Monoclinic Ti2TaVC2 from first principles

The starting structure is that of Ti2C (R-3m), with 1/4 of the Ti replaced by Ta and 1/4 of the Ti replaced by V in one ordered arrangement.

Method
Structure relaxed by PBEsol in our DFT code. Relaxed separately: the hybrid HSE06 (our DFT code).

Computing times, on virtual CPUs of a shared AMD EPYC server
Method | k-points | One run
PBEsol (our DFT code) | 13×13×7 | 78 s on 1 CPU
MS-PBEl (VASP) | 13×13×7 | not given
r2SCAN+SOC (our DFT code) | 13×13×7 | 2.9 min on 2 CPUs
HSE06 (our DFT code) | 11×11×6 | 76 s on 6 CPUs
One run is the wall time to compute the 6-atom cell from scratch, at fixed geometry with those k-points, plus any analysis of its bands, orbitals and charges, which differs between methods.

The formation energy's elemental references include diamond-cubic C. The plasma energy is the unscreened one, from the bands' slopes on the Fermi surface, which was sampled on a fine grid of its own, and not on the k-mesh. It is not the plasmon's energy, which is shifted by transitions between bands. Among metals that have been measured, Drude fits to optical data mostly come within 10% of such values for simple and noble metals. They are up to about 40% lower for transition metals and their compounds, and lower still for strongly correlated ones. The mean over directions is a root mean square. Spin-orbit coupling can matter with Ta: in tests on metals with 5d elements, it lowered the plasma energy by 5% typically and 17% at most. The product ρλ of resistivity and mean free path follows from the Fermi surface alone, which was sampled on a fine grid of its own, and not on the k-mesh. It assumes one mean free path λ for all electrons, and gives neither ρ nor λ by itself. The smaller it is, the less resistivity a thin film's or wire's surfaces add. As a guide to real films it is rough: among metals that have been measured, fits to resistivity against thickness match it for some, and are larger for most, at times tenfold. The mean over directions is a harmonic one. Spin-orbit coupling can matter with Ta: in tests on W and Pt, it raised ρλ by 10 to 25%. HSE06 tends to make a metal's bands too wide and its moments too large, so a GGA is often nearer to measurement.

Structure
The crystal is monoclinic (Cm). Its primitive cell in fractional coordinates:
a, b, c = 5.036, 5.036, 5.246 Å; α, β, γ = 99.79°, 99.79°, 35.08°
C 0.248 0.248 0.7536
C 0.7538 0.7538 0.247
Ti 0.6303 0.6303 0.8823
Ti 0.129 0.129 0.3715
V 0.3631 0.3631 0.119
Ta 0.8758 0.8758 0.6265

Properties
Property | Method and value
Formation energy (eV/atom) | PBEsol gives −0.596, HSE06 gives −0.652
Volume per atom (Å³) | PBEsol gives 12.54, HSE06 gives 12.64
Drude plasma energy (mean over directions), in eV | PBEsol gives 3.48
Resistivity times mean free path, ρλ (mean over directions), in 10⁻¹⁶ Ω m² | PBEsol gives 13.0

It has no band gap in PBEsol, and the states at the Fermi level are mainly Ti d and V d. It has none in HSE06 either.

Stability
At 0 K, PBEsol finds an imaginary vibration in a supercell of 300 atoms, which may only come from too few k-points.